Relaxed structures: PtCoO2

In PtCoO2, every Co atom was replaced by Ge or Sn. Each began in the structure of PtCoO2, and the atoms and the lattice relaxed within its symmetry.

PtGeO2 (R-3m), unstable to distortion according to a learned potential, relaxed in r2SCAN (VASP):
{"group": "R-3m", "cell": {"a": 3.017, "c": 18.685}, "sites": [["Ge", "3b", 0, 0, 0.5], ["O", "6c", 0, 0, 0.1104], ["Pt", "3a", 0, 0, 0]]}

PtSnO2 (R-3m), unstable to distortion according to a learned potential, relaxed in r2SCAN (VASP):
{"group": "R-3m", "cell": {"a": 3.299, "c": 18.698}, "sites": [["O", "6c", 0, 0, 0.1099], ["Pt", "3a", 0, 0, 0], ["Sn", "3b", 0, 0, 0.5]]}

PtSnO2 (R-3m), held on the lattice of PtCoO2, relaxed in r2SCAN (VASP):
{"group": "R-3m", "cell": {"a": 2.824, "c": 17.843}, "sites": [["O", "6c", 0, 0, 0.1046], ["Pt", "3a", 0, 0, 0], ["Sn", "3b", 0, 0, 0.5]]}
